Monoclinic MnRh2SeO8 from first principles

MnRh2SeO8 was modelled from MnRh2TeO8 (P2/m) by replacing Te by Se.

Method
VASP relaxed the cell in r2SCAN, with PBE PAW potentials (O, Mn_pv, Se, Rh_pv), a 520 eV cutoff, Gaussian smearing of 0.1 eV. That geometry also served for OFR2 (VASP). A copy was also relaxed with PBEsol (VASP).

Computing times, on virtual CPUs of a shared Intel Xeon server
Method | k-points | One run
r2SCAN (VASP) | 7×5×7 | not given
PBEsol (VASP) | 7×5×7 | not given
OFR2 (VASP) | 7×5×7 | not given
HSE06 (VASP) | 4×3×4 | not given
PBEsol+DMFT (w2dynamics) | 8×8×6 | 14 min on 8 CPUs
One run is the wall time to compute the 12-atom cell from scratch, at fixed geometry with those k-points, plus any analysis of its bands, orbitals and charges, which differs between methods. DMFT's k-points and times are for primitive cells, which can have fewer atoms, and one run covers its bands and all the iterations of its loop.

r2SCAN tends to overstate a metal's moments. The formation energy's elemental references include antiferromagnetic fcc Mn. OFR2 is an orbital-free form of r2SCAN, made for metals, which takes the density's Laplacian in place of the kinetic energy density. The density of states is a broadened average over interpolated bands, and can be 20% or more from the value at the Fermi level itself. The spins were started parallel, and another order may lie lower.

Properties
Formation energy (eV/atom): r2SCAN gives −1.073
Spin moment per atom (μB): r2SCAN gives 0.25, PBEsol gives 0.17, OFR2 gives 0.23
Volume per atom (Å³): r2SCAN gives 10.09
Density of states within 0.4 eV of E_F (states/eV per atom): r2SCAN gives 0.36, PBEsol gives 0.46, OFR2 gives 0.41

It has no band gap in r2SCAN, and the states at the Fermi level are mainly Rh d and O p. Dynamical mean-field theory (PBEsol+DMFT in w2dynamics; U = 6.8 eV and J = 0.76 eV on Mn d; U = 4.5 eV and J = 0.67 eV on Rh d; a static U of 8 eV on O p and 3 eV on Se p) describes the paramagnet at 600 K. Such results depend on U and J, and some true Mott insulators stay metals. The paramagnet is a metal whose carriers scatter off the localised d electrons of Mn, so no mass enhancement is given. It has unscreened d moments of up to 2.9 μB.

Stability
The machine-learned potential MACE-MPA-0 relaxes the crystal into a higher symmetry, or very nearly so.

Structure
The crystal is monoclinic, P2/m (No. 10), with a = 4.410 Å, b = 6.020 Å, c = 4.561 Å, β = 90.3°. Its sites are O 2m (0.273, 0, 0.320), 2n (0.273, 1/2, 0.324), 4o (0.788, 0.246, 0.166); Mn 1a (0, 0, 0); Rh 2l (1/2, 0.246, 1/2); Se 1b (0, 1/2, 0).